Relaxed structures: Cd3SnPb2As3Sb3

In Cd3SnPb2As3Sb3, every Cd atom was replaced by Mg, Zn or Hg. Each began in the structure of Cd3SnPb2As3Sb3, and the atoms and the lattice relaxed within its symmetry.

Cd3SnPb2As3Sb3 (Cm), relaxed in SG4 (VASP):
{"group": "Cm", "cell": {"a": 7.753, "b": 13.47, "c": 7.73, "beta": 109.88}, "sites": [["As", "2a", 0.1464, 0.5, 0.9344], ["As", "4b", 0.1518, 0.167, 0.9532], ["Cd", "2a", 0.0005, 0, 0.9986], ["Cd", "4b", 0.0019, 0.3345, 0.9984], ["Pb", "4b", 0.0272, 0.1668, 0.5843], ["Sb", "2a", 0.1382, 0, 0.4013], ["Sb", "4b", 0.1279, 0.3368, 0.4006], ["Sn", "2a", 0.0257, 0.5, 0.5784]]}

Mg3SnPb2As3Sb3 (Cm), relaxed in PBEsol (our DFT code):
{"group": "Cm", "cell": {"a": 7.734, "b": 13.404, "c": 7.691, "beta": 109.79}, "sites": [["As", "2a", 0.1467, 0.5, 0.9368], ["As", "4b", 0.1526, 0.1668, 0.9554], ["Mg", "2a", 0.4979, 0.5, 0.994], ["Mg", "4b", 0.4997, 0.1657, 0.9939], ["Pb", "4b", 0.028, 0.1666, 0.5865], ["Sb", "2a", 0.1395, 0, 0.4009], ["Sb", "4b", 0.1285, 0.3367, 0.4005], ["Sn", "2a", 0.0269, 0.5, 0.5814]]}

Mg3SnPb2As3Sb3 (Cm), relaxed in SG4 (VASP):
{"group": "Cm", "cell": {"a": 7.721, "b": 13.386, "c": 7.652, "beta": 109.94}, "sites": [["As", "2a", 0.1479, 0.5, 0.9394], ["As", "4b", 0.1542, 0.1668, 0.9589], ["Mg", "2a", 0.4976, 0.5, 0.9916], ["Mg", "4b", 0.4992, 0.1658, 0.9913], ["Pb", "4b", 0.0279, 0.1665, 0.5874], ["Sb", "2a", 0.1385, 0, 0.3995], ["Sb", "4b", 0.1274, 0.3366, 0.399], ["Sn", "2a", 0.0269, 0.5, 0.5817]]}

Mg3SnPb2As3Sb3 (Cm), relaxed in HSE06 (our DFT code):
{"group": "Cm", "cell": {"a": 7.745, "b": 13.413, "c": 7.778, "beta": 109.44}, "sites": [["As", "2a", 0.3557, 0, 0.0688], ["As", "4b", 0.3506, 0.3331, 0.0523], ["Mg", "2a", 0.0019, 0, 0.0026], ["Mg", "4b", 0.5, 0.1656, 0.0027], ["Pb", "4b", 0.4717, 0.3333, 0.4141], ["Sb", "2a", 0.359, 0.5, 0.5953], ["Sb", "4b", 0.3688, 0.1634, 0.5956], ["Sn", "2a", 0.4728, 0, 0.4185]]}

Zn3SnPb2As3Sb3 (Cm), relaxed in PBEsol (our DFT code):
{"group": "Cm", "cell": {"a": 7.408, "b": 12.855, "c": 7.593, "beta": 109.29}, "sites": [["As", "2a", 0.1497, 0.5, 0.9458], ["As", "4b", 0.1551, 0.1669, 0.9627], ["Pb", "4b", 0.0282, 0.1669, 0.5866], ["Sb", "2a", 0.1329, 0, 0.3857], ["Sb", "4b", 0.1232, 0.3367, 0.385], ["Sn", "2a", 0.0269, 0.5, 0.5816], ["Zn", "2a", 0.0012, 0, 0.0013], ["Zn", "4b", 0.0024, 0.3341, 0.0012]]}

Zn3SnPb2As3Sb3 (Cm), relaxed in SG4 (VASP):
{"group": "Cm", "cell": {"a": 7.392, "b": 12.829, "c": 7.577, "beta": 109.36}, "sites": [["As", "2a", 0.1506, 0.5, 0.9469], ["As", "4b", 0.1565, 0.1669, 0.9648], ["Pb", "4b", 0.028, 0.1668, 0.5879], ["Sb", "2a", 0.1317, 0, 0.3847], ["Sb", "4b", 0.122, 0.3366, 0.3838], ["Sn", "2a", 0.0267, 0.5, 0.5821], ["Zn", "2a", 0.0014, 0, 0.9997], ["Zn", "4b", 0.0026, 0.3341, 0.9995]]}

Zn3SnPb2As3Sb3 (Cm), relaxed in HSE06 (our DFT code):
{"group": "Cm", "cell": {"a": 7.498, "b": 12.983, "c": 7.648, "beta": 109.17}, "sites": [["As", "2a", 0.3525, 0, 0.0587], ["As", "4b", 0.3482, 0.3331, 0.0446], ["Pb", "4b", 0.4715, 0.3331, 0.4144], ["Sb", "2a", 0.3632, 0.5, 0.6065], ["Sb", "4b", 0.3721, 0.1633, 0.607], ["Sn", "2a", 0.4728, 0, 0.4178], ["Zn", "2a", 0.0003, 0, 0.9999], ["Zn", "4b", 0.4995, 0.1659, 0.9998]]}

Hg3SnPb2As3Sb3 (Cm), relaxed in PBEsol (our DFT code):
{"group": "Cm", "cell": {"a": 7.77, "b": 13.487, "c": 7.763, "beta": 109.83}, "sites": [["As", "2a", 0.1469, 0.5, 0.9371], ["As", "4b", 0.1528, 0.1668, 0.9553], ["Hg", "2a", 0.4993, 0.5, 0.9952], ["Hg", "4b", 0.001, 0.334, 0.9955], ["Pb", "4b", 0.027, 0.1668, 0.5836], ["Sb", "2a", 0.1387, 0, 0.4023], ["Sb", "4b", 0.1284, 0.337, 0.4019], ["Sn", "2a", 0.0252, 0.5, 0.5783]]}

Hg3SnPb2As3Sb3 (Cm), relaxed in SG4 (VASP):
{"group": "Cm", "cell": {"a": 7.767, "b": 13.487, "c": 7.745, "beta": 109.92}, "sites": [["As", "2a", 0.1473, 0.5, 0.9378], ["As", "4b", 0.1533, 0.1669, 0.9568], ["Hg", "2a", 0.4992, 0.5, 0.9942], ["Hg", "4b", 0.0006, 0.3341, 0.9939], ["Pb", "4b", 0.0272, 0.1669, 0.5844], ["Sb", "2a", 0.1384, 0, 0.4021], ["Sb", "4b", 0.128, 0.3369, 0.4014], ["Sn", "2a", 0.0255, 0.5, 0.5785]]}

Hg3SnPb2As3Sb3 (Cm), relaxed in HSE06 (our DFT code):
{"group": "Cm", "cell": {"a": 7.81, "b": 13.548, "c": 7.845, "beta": 109.51}, "sites": [["As", "2a", 0.1453, 0.5, 0.9331], ["As", "4b", 0.1494, 0.1671, 0.9486], ["Hg", "2a", 0.4985, 0.5, 0.9942], ["Hg", "4b", 0.4989, 0.1656, 0.9942], ["Pb", "4b", 0.028, 0.1669, 0.5844], ["Sb", "2a", 0.1416, 0, 0.4082], ["Sb", "4b", 0.1319, 0.3368, 0.4075], ["Sn", "2a", 0.0267, 0.5, 0.5805]]}

Mg3SnPb2As3Sb3 (Cm), held on the lattice of Cd3SnPb2As3Sb3, relaxed in r2SCAN (our DFT code):
{"group": "Cm", "cell": {"a": 7.811, "b": 13.555, "c": 7.829, "beta": 109.56}, "sites": [["As", "2a", 0.1447, 0.5, 0.9314], ["As", "4b", 0.1495, 0.1669, 0.9476], ["Mg", "2a", 0.4991, 0.5, 0.9974], ["Mg", "4b", 0.0003, 0.3344, 0.9973], ["Pb", "4b", 0.028, 0.1667, 0.5856], ["Sb", "2a", 0.1416, 0, 0.4047], ["Sb", "4b", 0.1301, 0.3372, 0.4042], ["Sn", "2a", 0.0274, 0.5, 0.5824]]}

Mg3SnPb2As3Sb3 (Cm), held on the lattice of Cd3SnPb2As3Sb3, relaxed in PBEsol (our DFT code):
{"group": "Cm", "cell": {"a": 7.755, "b": 13.468, "c": 7.75, "beta": 109.79}, "sites": [["As", "2a", 0.1465, 0.5, 0.9351], ["As", "4b", 0.1522, 0.1669, 0.9532], ["Mg", "2a", 0.4991, 0.5, 0.995], ["Mg", "4b", 0.0006, 0.3343, 0.9947], ["Pb", "4b", 0.0276, 0.1666, 0.5863], ["Sb", "2a", 0.1393, 0, 0.4021], ["Sb", "4b", 0.1279, 0.3368, 0.4016], ["Sn", "2a", 0.0268, 0.5, 0.5817]]}

Mg3SnPb2As3Sb3 (Cm), held on the lattice of Cd3SnPb2As3Sb3, relaxed in SG4 (VASP):
{"group": "Cm", "cell": {"a": 7.753, "b": 13.47, "c": 7.729, "beta": 109.87}, "sites": [["As", "2a", 0.1474, 0.5, 0.9371], ["As", "4b", 0.1531, 0.1669, 0.9554], ["Mg", "2a", 0.499, 0.5, 0.9933], ["Mg", "4b", 0.0002, 0.3343, 0.9929], ["Pb", "4b", 0.0276, 0.1666, 0.5869], ["Sb", "2a", 0.1389, 0, 0.4012], ["Sb", "4b", 0.1272, 0.3368, 0.4006], ["Sn", "2a", 0.027, 0.5, 0.5823]]}

Mg3SnPb2As3Sb3 (Cm), held on the lattice of Cd3SnPb2As3Sb3, relaxed in HSE06 (our DFT code):
{"group": "Cm", "cell": {"a": 7.815, "b": 13.533, "c": 7.832, "beta": 109.48}, "sites": [["As", "2a", 0.3559, 0, 0.0696], ["As", "4b", 0.3512, 0.3331, 0.0538], ["Mg", "2a", 0.0017, 0, 0.0028], ["Mg", "4b", 0.0002, 0.3344, 0.0028], ["Pb", "4b", 0.4718, 0.3333, 0.4145], ["Sb", "2a", 0.3581, 0.5, 0.5936], ["Sb", "4b", 0.3684, 0.1632, 0.594], ["Sn", "2a", 0.4727, 0, 0.4183]]}
